Relaxed structures from a DFT study of As on O's site in Dy2O3 (Ia-3)

They can include metastable forms and reference structures, such as a clean host or a free molecule. Learned potentials proposed many of the starting structures, and made any amorphous part.

A periodic cell (AsDy64O95, charge +4, atomic moments summing to 0.7 μB), relaxed in r2SCAN:
160
Lattice="-10.5989 -10.5989 0 -10.5989 0 -10.5989 0 -10.5989 -10.5989" pbc="T T T"
O -12.115 -11.967 -20.146
O -14.866 -14.414 -19.828
O -17.263 -16.942 -19.703
Dy -12.973 -10.602 -18.596
Dy -13.602 -15.896 -18.545
Dy -15.926 -13.258 -18.218
Dy -10.608 -7.923 -18.216
O -17.273 -14.855 -17.386
O -14.553 -11.658 -17.395
O -16.879 -19.689 -17.302
O -14.872 -17.378 -17.272
O -11.724 -12.192 -17.297
O -9.164 -9.506 -17.313
O -19.698 -17.267 -16.942
O -14.404 -14.524 -16.94
O -12.041 -9.313 -16.928
Dy -10.533 -10.787 -16.289
Dy -18.35 -18.787 -16.064
Dy -13.268 -18.211 -15.899
Dy -15.894 -15.877 -15.889
Dy -18.562 -13.578 -15.895
Dy -13.346 -12.964 -15.931
O -17.38 -17.24 -14.86
O -14.455 -9.23 -14.882
O -14.457 -19.821 -14.845
O -12.08 -14.453 -14.817
O -9.161 -11.893 -14.83
O -11.664 -17.37 -14.535
O -16.947 -14.385 -14.521
O -14.882 -12.113 -14.532
O -6.834 -9.491 -14.456
O -11.557 -6.827 -14.532
O -14.54 -16.943 -14.389
O -19.837 -14.859 -14.403
O -9.212 -14.867 -14.405
O -11.982 -11.528 -14.297
Dy -15.904 -18.525 -13.574
Dy -10.533 -13.413 -13.531
As -10.886 -10.362 -13.504
Dy -18.184 -15.844 -13.253
Dy -12.933 -5.258 -13.266
Dy -12.926 -15.909 -13.236
Dy -8.104 -10.727 -13.164
Dy -13.905 -10.613 -13.248
Dy -2.995 -10.595 -13.246
Dy -10.61 -18.542 -12.914
Dy -15.939 -13.274 -12.874
Dy -5.259 -13.29 -12.917
Dy -10.586 -7.625 -12.797
O -11.983 -9.655 -12.28
O -11.987 -20.142 -12.09
O -9.236 -16.933 -12.091
O -14.531 -14.848 -12.081
O -6.619 -11.702 -12.065
O -17.28 -11.629 -12.082
O -11.639 -14.421 -11.952
O -14.863 -9.096 -11.964
O -4.284 -9.105 -11.968
O -6.36 -6.772 -11.974
O -9.203 -6.225 -12.047
O -11.658 -3.814 -11.963
O -9.489 -12.169 -11.907
O -20.168 -12.093 -11.947
O -9.146 -9.193 -11.854
O -12.112 -17.267 -11.645
O -17.404 -14.505 -11.624
O -6.776 -14.548 -11.645
O -14.456 -11.983 -11.611
O -3.797 -11.977 -11.65
O -12.081 -6.69 -11.634
Dy -7.961 -18.211 -10.606
Dy -10.612 -15.93 -10.575
Dy -13.257 -13.599 -10.585
Dy -18.563 -12.892 -10.596
Dy -15.943 -10.607 -10.561
Dy -5.268 -10.608 -10.574
Dy -0.021 -10.578 -10.601
Dy -13.31 -8.272 -10.553
Dy -2.663 -8.276 -10.607
Dy -7.921 -7.583 -10.586
Dy -5.296 -5.291 -10.585
Dy -13.262 -2.985 -10.596
Dy -7.897 -12.989 -10.534
Dy -10.502 -10.649 -10.45
Dy -10.598 -5.228 -10.533
O -12.056 -11.954 -9.589
O -6.835 -9.241 -9.595
O -14.377 -6.681 -9.566
O -9.107 -14.546 -9.537
O -17.398 -9.22 -9.542
O -3.821 -6.668 -9.547
O -9.108 -3.911 -9.533
O -11.632 -9.103 -9.305
O -9.551 -17.407 -9.216
O -14.858 -14.397 -9.215
O -16.962 -12.089 -9.206
O -6.342 -12.096 -9.216
O -1.075 -9.097 -9.207
O -9.563 -6.796 -9.242
O -11.983 -14.853 -9.09
O -9.214 -11.669 -9.074
O -14.518 -9.544 -9.115
O -3.955 -9.544 -9.096
O -6.693 -6.347 -9.109
O -11.989 -4.254 -9.094
O -9.257 -1.013 -9.035
Dy -10.612 -13.283 -8.268
Dy -15.882 -7.928 -8.315
Dy -5.313 -7.935 -8.289
Dy -10.612 -2.679 -8.322
Dy -8.28 -15.896 -7.951
Dy -18.179 -10.611 -7.974
Dy -12.918 -10.609 -7.945
Dy -7.611 -10.588 -7.936
Dy -8.293 -5.301 -7.936
Dy -2.997 -5.309 -7.943
Dy -10.612 -7.939 -7.614
Dy -5.298 -2.666 -7.602
O -14.546 -11.634 -6.8
O -9.249 -9.546 -6.816
O -1.376 -6.379 -6.788
O -11.989 -6.336 -6.798
O -6.684 -4.255 -6.78
O -9.553 -14.404 -6.671
O -11.666 -12.099 -6.686
O -6.371 -9.097 -6.687
O -4.244 -6.825 -6.666
O -9.56 -3.768 -6.66
O -6.818 -11.971 -6.355
O -12.12 -9.224 -6.376
O -9.132 -6.66 -6.35
O -3.811 -3.931 -6.345
O -6.822 -1.359 -6.326
Dy -10.598 -15.864 -5.324
Dy -13.251 -12.908 -5.302
Dy -10.611 -10.6 -5.302
Dy -5.361 -10.589 -5.344
Dy -7.979 -8.284 -5.302
Dy -2.644 -7.641 -5.303
Dy -10.624 -5.304 -5.322
Dy -5.287 -5.311 -5.307
Dy -7.92 -3.011 -5.31
Dy -5.279 -0.026 -5.303
O -6.795 -6.674 -4.264
O -1.512 -3.937 -4.254
O -9.121 -11.969 -4.249
O -9.573 -9.099 -3.936
O -6.341 -3.813 -3.927
O -4.273 -1.493 -3.932
O -11.986 -11.646 -3.809
O -6.684 -9.554 -3.808
O -3.893 -6.365 -3.821
Dy -10.606 -13.238 -2.983
Dy -5.336 -7.921 -3.017
Dy -8.308 -10.591 -2.65
Dy -7.597 -5.322 -2.644
O -3.919 -4.276 -1.499
O -6.345 -6.805 -1.375
O -9.12 -9.221 -1.044
Dy -5.307 -5.307 -0.004

A periodic cell (AsDy64O95, charge +3), relaxed in r2SCAN:
160
Lattice="-10.5989 -10.5989 0 -10.5989 0 -10.5989 0 -10.5989 -10.5989" pbc="T T T"
O -12.064 -12.007 -20.202
O -14.86 -14.419 -19.823
O -17.267 -16.942 -19.682
Dy -13.04 -10.696 -18.661
Dy -13.584 -15.907 -18.535
Dy -15.933 -13.277 -18.218
Dy -10.727 -8.031 -18.238
O -17.288 -14.891 -17.369
O -14.58 -11.698 -17.405
O -16.801 -19.76 -17.322
O -14.866 -17.399 -17.255
O -11.713 -12.184 -17.312
O -9.187 -9.488 -17.253
O -12.316 -9.374 -17.134
O -14.409 -14.537 -16.953
O -19.965 -17.447 -16.423
Dy -10.731 -10.771 -16.084
Dy -18.181 -18.878 -15.986
Dy -13.239 -18.217 -15.887
Dy -15.849 -15.866 -15.872
Dy -10.603 -15.891 -15.888
Dy -18.537 -13.585 -15.876
Dy -13.312 -12.944 -15.89
As -10.328 -8.005 -15.347
O -17.329 -17.249 -14.872
O -9.137 -11.855 -14.871
O -14.412 -9.25 -14.851
O -14.418 -19.838 -14.833
O -12.104 -14.511 -14.833
O -11.634 -17.389 -14.515
O -16.96 -14.396 -14.512
O -14.86 -12.103 -14.513
O -11.973 -11.611 -14.453
O -11.451 -6.821 -14.473
O -14.505 -16.951 -14.376
O -19.88 -14.847 -14.425
O -9.226 -14.81 -14.379
O -6.737 -9.527 -14.438
Dy -15.857 -18.528 -13.556
Dy -10.616 -13.241 -13.584
Dy -18.223 -15.887 -13.253
Dy -12.891 -15.897 -13.235
Dy -8.223 -10.679 -13.191
Dy -13.593 -10.603 -13.246
Dy -2.982 -10.608 -13.23
Dy -12.943 -5.275 -13.175
Dy -10.59 -18.551 -12.903
Dy -5.284 -13.278 -12.898
Dy -15.899 -13.249 -12.891
Dy -10.6 -7.86 -12.57
O -11.97 -20.148 -12.104
O -14.518 -14.852 -12.086
O -6.673 -11.667 -12.121
O -17.261 -11.645 -12.074
O -11.958 -9.555 -12.074
O -9.225 -16.947 -12.043
O -9.528 -12.1 -11.974
O -14.843 -9.114 -11.963
O -4.265 -9.115 -11.973
O -6.348 -6.78 -11.978
O -9.206 -6.282 -11.998
O -11.618 -14.399 -11.945
O -20.135 -12.101 -11.947
O -11.65 -3.807 -11.941
O -9.074 -9.222 -11.723
O -12.087 -17.269 -11.625
O -17.409 -14.526 -11.646
O -6.782 -14.538 -11.635
O -14.389 -11.976 -11.636
O -3.817 -11.982 -11.629
O -12.101 -6.646 -11.579
Dy -7.946 -18.224 -10.58
Dy -15.897 -15.887 -10.601
Dy -10.618 -15.917 -10.587
Dy -13.252 -13.596 -10.595
Dy -18.53 -12.903 -10.586
Dy -7.936 -12.929 -10.592
Dy -15.891 -10.611 -10.597
Dy -10.596 -10.635 -10.578
Dy -5.315 -10.6 -10.601
Dy -13.27 -8.323 -10.564
Dy -2.664 -8.286 -10.618
Dy -7.904 -7.58 -10.559
Dy -15.902 -5.314 -10.59
Dy -13.256 -2.997 -10.581
Dy -10.578 -5.236 -10.521
O -12.075 -11.978 -9.554
O -6.815 -9.235 -9.557
O -14.389 -6.679 -9.555
O -3.811 -6.676 -9.554
O -9.066 -14.547 -9.548
O -17.378 -9.229 -9.535
O -9.081 -3.912 -9.516
O -1.073 -9.12 -9.264
O -14.854 -14.404 -9.22
O -16.941 -12.09 -9.201
O -6.352 -12.106 -9.239
O -11.614 -9.115 -9.231
O -9.546 -6.794 -9.206
O -9.537 -17.4 -9.085
O -11.961 -14.86 -9.075
O -9.221 -11.66 -9.113
O -14.495 -9.574 -9.102
O -3.972 -9.556 -9.147
O -6.667 -6.34 -9.093
O -11.974 -4.248 -9.072
O -9.23 -1.012 -9.062
Dy -10.605 -13.232 -8.306
Dy -5.31 -7.959 -8.293
Dy -15.841 -7.949 -8.326
Dy -10.584 -2.665 -8.303
Dy -8.27 -15.843 -8.021
Dy -18.182 -10.625 -7.954
Dy -3.01 -5.303 -7.962
Dy -12.888 -10.607 -7.936
Dy -7.614 -10.601 -7.937
Dy -8.276 -5.3 -7.909
Dy -10.589 -7.949 -7.589
Dy -5.295 -2.668 -7.598
O -14.507 -11.661 -6.785
O -9.224 -9.558 -6.784
O -1.39 -6.367 -6.77
O -11.972 -6.349 -6.777
O -6.662 -4.253 -6.756
O -9.533 -14.441 -6.704
O -11.622 -12.139 -6.656
O -6.341 -9.116 -6.671
O -4.268 -6.815 -6.667
O -9.541 -3.781 -6.649
O -6.817 -11.988 -6.348
O -12.095 -9.244 -6.336
O -9.1 -6.664 -6.32
O -3.782 -3.939 -6.335
O -6.783 -1.371 -6.326
Dy -10.734 -15.636 -5.364
Dy -2.732 -7.691 -5.379
Dy -13.258 -12.896 -5.287
Dy -10.584 -10.6 -5.279
Dy -5.32 -10.619 -5.298
Dy -7.941 -8.291 -5.289
Dy -5.288 -5.296 -5.273
Dy -7.941 -2.98 -5.284
Dy -5.236 -0.063 -5.293
O -9.1 -11.978 -4.229
O -6.772 -6.671 -4.233
O -1.569 -3.924 -4.184
O -9.543 -9.106 -3.917
O -6.341 -3.807 -3.91
O -4.251 -1.514 -3.909
O -11.969 -11.653 -3.791
O -6.663 -9.557 -3.796
O -3.843 -6.391 -3.817
Dy -5.297 -7.963 -2.98
Dy -10.597 -13.218 -2.938
Dy -8.275 -10.593 -2.638
Dy -7.616 -5.308 -2.634
O -3.925 -4.28 -1.493
O -6.348 -6.814 -1.352
O -9.096 -9.226 -1.031
Dy -10.596 -10.602 -0.012

A periodic cell (AsDy32O47, charge +5), relaxed in r2SCAN:
80
Lattice="0 0 -10.5989 0 10.5989 0 10.5989 0 0" pbc="T T T"
Dy 7.938 2.293 -10.55
Dy 10.561 5.332 -10.568
Dy 10.521 10.498 -10.565
Dy 5.302 10.584 -10.589
Dy 5.351 5.373 -10.506
Dy 2.671 8.236 -10.522
Dy 2.543 2.954 -10.369
O 6.784 3.925 -9.562
O 1.466 6.667 -9.562
O 9.103 9.227 -9.581
O 3.729 1.333 -9.533
O 9.598 1.457 -9.232
O 0.961 3.814 -9.181
O 3.887 4.215 -9.198
O 6.314 6.779 -9.234
O 4.244 9.109 -9.202
O 6.662 1.036 -9.119
O 9.2 6.35 -9.107
O 1.35 9.561 -9.085
Dy 5.33 2.648 -8.331
Dy 10.579 7.913 -8.298
Dy 2.292 5.349 -7.965
Dy 8.259 10.593 -7.98
Dy 7.619 5.289 -7.936
Dy 2.969 10.548 -7.929
Dy 10.56 2.638 -7.572
Dy 5.288 7.934 -7.612
O 9.214 4.232 -6.784
O 3.918 6.337 -6.813
O 6.663 9.55 -6.795
O 4.334 1.468 -6.704
O 6.3 3.805 -6.681
O 1.029 6.794 -6.688
O 9.515 9.068 -6.702
O 1.402 1.096 -6.605
O 1.507 3.966 -6.385
O 6.791 6.672 -6.365
O 9.083 1.324 -6.349
O 3.816 9.23 -6.317
Dy 2.831 2.475 -5.603
Dy 7.94 2.98 -5.366
Dy 2.636 7.611 -5.354
Dy 10.503 10.44 -5.439
Dy 5.38 10.525 -5.384
Dy 10.582 5.317 -5.323
Dy 5.326 5.35 -5.318
Dy 7.921 8.247 -5.3
O 6.742 1.355 -4.266
O 9.101 6.67 -4.258
O 1.465 9.259 -4.302
O 3.844 3.968 -4.213
O 9.576 3.732 -3.957
O 4.217 6.839 -3.929
O 6.339 9.097 -3.933
O 6.727 4.287 -3.841
O 1.34 6.393 -3.808
O 9.223 9.578 -3.831
O 3.624 1.324 -3.606
Dy 5.541 2.677 -3.033
Dy 10.534 7.946 -2.993
As 2.556 2.621 -2.76
Dy 8.277 5.354 -2.663
Dy 2.93 5.5 -2.681
Dy 2.433 10.204 -2.63
Dy 7.609 10.57 -2.646
Dy 5.372 7.899 -2.312
Dy 10.342 2.766 -2.226
O 3.79 3.317 -1.663
O 9.252 1.029 -1.484
O 1.723 1.468 -1.549
O 1.327 4.205 -1.465
O 6.668 6.287 -1.474
O 3.991 9.431 -1.475
O 6.36 1.533 -1.367
O 9.539 6.815 -1.372
O 1.085 9.08 -1.347
O 9.041 3.949 -1.043
O 3.815 6.599 -1.023
O 6.806 9.228 -1.048
Dy 7.946 7.606 -0.001

A periodic cell (AsDy32O47, charge +5), relaxed in r2SCAN:
80
Lattice="0 0 -10.5989 0 10.5989 0 10.5989 0 0" pbc="T T T"
Dy 10.595 5.364 -10.596
O 3.796 1.364 -9.609
O 6.789 3.909 -9.612
O 1.532 6.687 -9.587
O 9.092 9.198 -9.621
O 6.327 6.787 -9.273
O 4.26 9.107 -9.255
O 6.671 1.002 -9.171
O 3.924 4.26 -9.158
O 9.497 1.423 -9.142
O 1.101 3.84 -9.147
O 9.227 6.34 -9.115
O 1.359 9.57 -9.09
Dy 5.319 2.645 -8.401
Dy 0 7.925 -8.379
Dy 2.388 5.41 -8.096
Dy 8.202 10.446 -8.127
Dy 7.577 5.298 -8.018
Dy 3.026 10.564 -8.007
Dy 10.565 2.669 -7.779
Dy 5.294 7.929 -7.654
O 4.416 1.419 -6.779
O 9.185 4.181 -6.849
O 3.925 6.327 -6.809
O 9.507 9.054 -6.771
O 6.671 9.528 -6.82
O 1.436 1.108 -6.659
O 6.25 3.817 -6.724
O 1.051 6.762 -6.738
O 6.816 6.663 -6.389
O 3.782 9.201 -6.379
O 9.558 1.625 -5.786
O 1.088 3.625 -5.816
Dy 3.04 2.309 -5.472
Dy 0.119 10.208 -5.49
Dy 7.721 3.024 -5.359
Dy 10.452 5.547 -5.407
Dy 5.319 5.37 -5.312
Dy 2.692 7.579 -5.312
Dy 7.893 8.268 -5.313
Dy 5.313 10.494 -5.326
As 0.196 2.455 -4.817
O 6.759 1.353 -4.332
O 3.846 3.956 -4.323
O 9.026 6.65 -4.215
O 1.562 9.236 -4.226
O 9.708 3.62 -3.995
O 3.813 1.085 -3.887
O 1.3 6.338 -3.877
O 4.238 6.799 -3.944
O 6.369 9.085 -3.944
O 9.308 9.552 -3.902
O 6.74 4.224 -3.832
Dy 5.3 2.648 -2.99
Dy 0.003 7.936 -2.946
Dy 2.96 5.309 -2.685
Dy 7.641 10.588 -2.695
Dy 8.239 5.338 -2.588
Dy 2.405 10.5 -2.59
Dy 5.311 7.93 -2.34
Dy 10.545 2.707 -1.99
O 9.228 1.033 -1.457
O 6.673 6.33 -1.537
O 3.944 9.534 -1.534
O 6.349 1.477 -1.434
O 4.237 3.803 -1.429
O 1.365 4.278 -1.442
O 9.548 6.784 -1.372
O 1.072 9.09 -1.364
O 1.491 1.369 -1.156
O 3.798 6.662 -1.086
O 6.809 9.224 -1.096
O 9.1 3.937 -1.004
Dy 5.307 10.58 -0.053
Dy 7.883 2.268 -0.019
Dy 2.704 2.995 -0.034
Dy 5.291 5.298 -0.05
Dy 7.913 7.599 -0.037
Dy 2.696 8.274 -0.021
Dy 0.02 10.542 -0.024

A periodic cell (AsDy32O47, charge +5), relaxed in HSE06:
80
Lattice="0 0 -10.5989 0 10.5989 0 10.5989 0 0" pbc="T T T"
Dy 7.881 2.361 -10.581
Dy 5.31 0.007 -10.545
Dy 0.008 5.305 -10.522
Dy 2.785 8.218 -10.482
Dy 0.08 0.145 -10.339
O 3.776 1.367 -9.592
O 6.837 3.942 -9.584
O 1.509 6.683 -9.564
O 9.164 9.316 -9.563
O 9.509 1.585 -9.239
O 1.078 3.769 -9.241
O 6.38 6.82 -9.246
O 4.274 9.083 -9.211
O 6.667 1.065 -9.12
O 3.952 4.274 -9.132
O 9.237 6.377 -9.104
O 1.421 9.559 -9.138
Dy 5.331 2.704 -8.33
Dy 0.007 7.917 -8.321
Dy 3.046 0.008 -7.964
Dy 8.235 0.017 -7.961
Dy 2.352 5.318 -7.97
Dy 7.631 5.309 -7.964
Dy 0.009 2.701 -7.601
Dy 5.323 7.921 -7.62
O 9.235 4.241 -6.815
O 3.953 6.348 -6.797
O 6.667 9.553 -6.806
O 1.44 1.081 -6.733
O 4.321 1.518 -6.745
O 6.366 3.803 -6.689
O 1.071 6.844 -6.688
O 9.519 9.037 -6.685
O 1.518 3.952 -6.375
O 6.834 6.683 -6.358
O 3.793 9.247 -6.355
O 9.176 1.302 -6.327
Dy 0.082 10.432 -5.619
Dy 2.866 2.447 -5.505
Dy 0.014 5.315 -5.391
Dy 5.306 10.596 -5.371
Dy 7.965 2.961 -5.325
Dy 5.353 5.319 -5.316
Dy 2.703 7.603 -5.321
Dy 7.878 8.248 -5.342
O 6.73 1.378 -4.281
O 3.853 3.964 -4.288
O 9.114 6.707 -4.253
O 1.481 9.294 -4.191
O 9.669 3.763 -3.981
O 3.814 1.144 -3.898
O 1.418 6.29 -3.853
O 4.291 6.811 -3.938
O 6.329 9.108 -3.946
O 6.732 4.247 -3.823
O 9.272 9.666 -3.653
Dy 5.311 2.72 -3.021
Dy 0.033 7.701 -3.033
As 10.368 0.109 -2.762
Dy 7.339 0.001 -2.655
Dy 3.06 5.324 -2.667
Dy 8.279 5.303 -2.661
Dy 2.567 10.578 -2.648
Dy 0.049 2.949 -2.252
Dy 5.324 7.889 -2.304
O 9.275 0.916 -1.658
O 0.482 9.537 -1.672
O 1.411 4.373 -1.476
O 6.729 6.354 -1.509
O 3.874 9.49 -1.451
O 6.321 1.5 -1.378
O 4.29 3.829 -1.396
O 9.623 6.773 -1.365
O 1.492 1.42 -1.265
O 9.137 3.886 -1.071
O 3.837 6.682 -1.036
O 6.739 9.228 -1.035
Dy 2.709 3.029 -0.021
Dy 5.341 5.319 -0.008
Dy 7.981 7.652 -0.008

A periodic cell (AsDy32O47, charge +4, net moment 1 μB), relaxed in HSE06:
80
Lattice="0 0 -10.5989 0 10.5989 0 10.5989 0 0" pbc="T T T"
Dy 7.912 2.356 -10.583
Dy 0.01 5.337 -10.529
Dy 2.71 8.236 -10.548
Dy 0.111 10.593 -10.47
Dy 5.318 10.595 -10.548
O 3.788 1.377 -9.603
O 6.838 3.937 -9.582
O 9.149 9.267 -9.601
O 1.512 6.677 -9.537
O 9.566 1.52 -9.3
O 1.069 3.792 -9.246
O 6.355 6.807 -9.234
O 4.263 9.121 -9.213
O 6.684 1.081 -9.122
O 3.941 4.264 -9.126
O 9.227 6.356 -9.098
O 1.376 9.587 -9.024
Dy 5.329 2.699 -8.329
Dy 0.002 7.907 -8.321
Dy 3.042 0.018 -7.977
Dy 8.248 0.002 -8.008
Dy 2.345 5.313 -7.955
Dy 7.618 5.306 -7.957
Dy 0.002 2.695 -7.634
Dy 5.298 7.94 -7.631
O 9.23 4.243 -6.808
O 3.942 6.355 -6.79
O 6.652 9.568 -6.819
O 1.437 1.115 -6.746
O 4.31 1.535 -6.729
O 6.365 3.801 -6.684
O 1.065 6.849 -6.677
O 9.486 9.02 -6.721
O 9.161 1.3 -6.372
O 1.494 3.958 -6.358
O 6.82 6.687 -6.355
O 3.776 9.255 -6.353
Dy 0.086 10.421 -5.702
Dy 2.835 2.429 -5.475
Dy 10.595 5.352 -5.366
Dy 5.282 10.597 -5.359
Dy 7.966 2.96 -5.32
Dy 5.342 5.319 -5.314
Dy 2.688 7.617 -5.318
Dy 7.879 8.253 -5.345
O 6.714 1.383 -4.285
O 3.836 3.971 -4.284
O 9.124 6.753 -4.229
O 1.448 9.321 -4.237
O 9.646 3.803 -3.969
O 6.328 9.107 -3.953
O 3.778 1.126 -3.875
O 4.284 6.823 -3.942
O 6.717 4.247 -3.823
O 1.399 6.34 -3.822
O 9.252 9.702 -3.713
Dy 5.284 2.708 -3.016
As 10.331 0.248 -2.917
Dy 0.089 7.81 -2.934
Dy 7.327 0.005 -2.658
Dy 3.052 5.345 -2.665
Dy 8.279 5.336 -2.674
Dy 2.504 10.494 -2.58
Dy 5.33 7.896 -2.303
Dy 0.041 2.99 -2.247
O 9.254 0.965 -1.716
O 1.415 4.393 -1.469
O 6.707 6.338 -1.504
O 3.997 9.528 -1.475
O 6.337 1.515 -1.377
O 4.267 3.828 -1.393
O 9.575 6.778 -1.361
O 1.46 1.427 -1.273
O 1.11 9.055 -1.304
O 9.135 3.915 -1.064
O 3.839 6.686 -1.043
O 6.781 9.225 -1.035
Dy 2.69 3.019 -0.018
Dy 5.322 5.314 -0.006
Dy 7.96 7.62 -0.002

A periodic cell (AsDy32O47, charge +3), relaxed in HSE06:
80
Lattice="0 0 -10.5989 0 10.5989 0 10.5989 0 0" pbc="T T T"
Dy 5.326 0.007 -10.554
Dy 0.027 5.349 -10.551
Dy 0.111 10.507 -10.571
Dy 2.782 8.181 -10.499
O 3.798 1.384 -9.593
O 6.855 3.928 -9.577
O 9.151 9.238 -9.613
O 1.531 6.654 -9.507
O 9.606 1.476 -9.337
O 1.069 3.799 -9.248
O 6.342 6.798 -9.23
O 4.311 9.158 -9.18
O 6.704 1.087 -9.131
O 3.948 4.255 -9.123
O 9.234 6.353 -9.098
O 1.383 9.581 -9.047
Dy 5.34 2.69 -8.326
Dy 0.018 7.913 -8.319
Dy 3.023 0.024 -7.981
Dy 8.269 -0.001 -8.032
Dy 7.621 5.309 -7.954
Dy 2.349 5.295 -7.939
Dy 10.592 2.69 -7.653
Dy 5.309 7.948 -7.612
O 9.232 4.252 -6.808
O 3.943 6.36 -6.787
O 6.66 9.583 -6.819
O 1.417 1.119 -6.743
O 4.286 1.551 -6.72
O 6.361 3.811 -6.68
O 1.069 6.841 -6.675
O 9.502 9.038 -6.727
O 9.129 1.331 -6.413
O 3.77 9.257 -6.357
O 1.482 3.949 -6.346
O 6.827 6.692 -6.345
Dy 0.037 10.474 -5.638
Dy 5.268 0.005 -5.363
Dy 2.799 2.407 -5.444
Dy 10.591 5.368 -5.352
Dy 7.962 2.97 -5.321
Dy 5.337 5.327 -5.307
Dy 2.672 7.626 -5.312
Dy 7.897 8.286 -5.333
O 6.689 1.402 -4.301
O 3.817 3.976 -4.286
O 1.449 9.315 -4.252
O 9.124 6.766 -4.229
O 9.627 3.829 -3.969
O 6.303 9.116 -3.961
O 3.765 1.107 -3.856
O 4.275 6.828 -3.939
O 6.707 4.256 -3.815
O 1.384 6.368 -3.807
O 9.17 9.757 -3.838
Dy 5.265 2.707 -3.02
As 10.304 0.193 -2.85
Dy 0.087 7.885 -2.905
Dy 7.324 0.028 -2.676
Dy 3.033 5.353 -2.661
Dy 8.292 5.351 -2.677
Dy 2.47 10.451 -2.553
Dy 0.013 2.945 -2.273
Dy 5.341 7.9 -2.305
O 9.171 1.106 -1.75
O 1.409 4.365 -1.48
O 6.711 6.335 -1.502
O 4.037 9.531 -1.473
O 6.317 1.532 -1.379
O 4.254 3.822 -1.395
O 9.565 6.801 -1.358
O 1.285 8.87 -1.252
O 1.466 1.399 -1.236
O 9.141 3.944 -1.06
O 3.877 6.658 -1.046
O 6.807 9.233 -1.041
Dy 7.946 2.342 -0.009
Dy 2.675 3.008 -0.023
Dy 5.338 5.284 -0.014
Dy 7.953 7.611 0.001

A periodic cell (AsDy32O47, charge +2, net moment 1 μB), relaxed in HSE06:
80
Lattice="0 0 -10.5989 0 10.5989 0 10.5989 0 0" pbc="T T T"
Dy 7.915 2.28 -10.56
Dy 2.686 3.007 -10.572
Dy 2.661 8.278 -10.592
Dy 0.003 10.558 -10.569
Dy 0.005 5.343 -10.535
O 3.791 1.367 -9.551
O 6.799 3.924 -9.553
O 1.498 6.696 -9.555
O 9.12 9.201 -9.587
O 9.572 1.484 -9.224
O 1.042 3.788 -9.215
O 6.345 6.791 -9.239
O 4.248 9.104 -9.232
O 6.65 1.025 -9.128
O 3.946 4.261 -9.114
O 9.22 6.348 -9.077
O 1.371 9.57 -9.066
Dy 5.32 2.654 -8.339
Dy 0.001 7.937 -8.324
Dy 2.369 5.343 -7.986
Dy 7.609 5.294 -7.958
Dy 8.213 10.535 -8.011
Dy 3.003 10.581 -7.948
Dy 10.597 2.633 -7.576
Dy 5.295 7.936 -7.626
O 9.221 4.241 -6.761
O 3.945 6.356 -6.77
O 6.646 9.517 -6.78
O 4.36 1.468 -6.72
O 6.31 3.788 -6.673
O 1.061 6.855 -6.673
O 9.487 8.993 -6.707
O 1.422 1.053 -6.639
O 8.969 1.238 -6.439
O 1.626 4.015 -6.415
O 6.805 6.654 -6.362
O 3.798 9.227 -6.347
Dy 2.916 2.426 -5.466
Dy 10.512 10.376 -5.463
Dy 7.858 2.919 -5.382
Dy 0.041 5.411 -5.397
Dy 5.34 5.34 -5.273
Dy 2.682 7.629 -5.285
Dy 7.899 8.237 -5.281
Dy 5.301 10.548 -5.286
As 0.172 2.491 -4.623
O 9.107 6.612 -4.25
O 1.485 9.303 -4.252
O 6.759 1.349 -4.248
O 3.872 3.966 -4.248
O 3.818 1.105 -3.854
O 4.26 6.81 -3.914
O 6.341 9.087 -3.911
O 9.646 3.67 -3.811
O 6.748 4.212 -3.818
O 1.367 6.357 -3.818
O 9.231 9.525 -3.833
Dy 5.309 2.652 -2.979
Dy 0 7.94 -2.969
Dy 2.985 5.302 -2.644
Dy 8.278 5.313 -2.608
Dy 2.364 10.547 -2.607
Dy 7.622 10.592 -2.647
Dy 5.308 7.937 -2.298
Dy 10.572 2.697 -1.923
O 6.683 6.331 -1.522
O 3.922 9.556 -1.525
O 9.214 1.018 -1.437
O 6.338 1.486 -1.375
O 4.26 3.805 -1.376
O 1.386 4.31 -1.416
O 9.553 6.799 -1.363
O 1.066 9.088 -1.364
O 1.527 1.359 -1.086
O 9.062 3.965 -0.959
O 3.807 6.673 -1.04
O 6.792 9.225 -1.042
Dy 5.312 5.298 -0.013
Dy 7.941 7.607 -0.003
Dy 5.289 10.595 -0.012
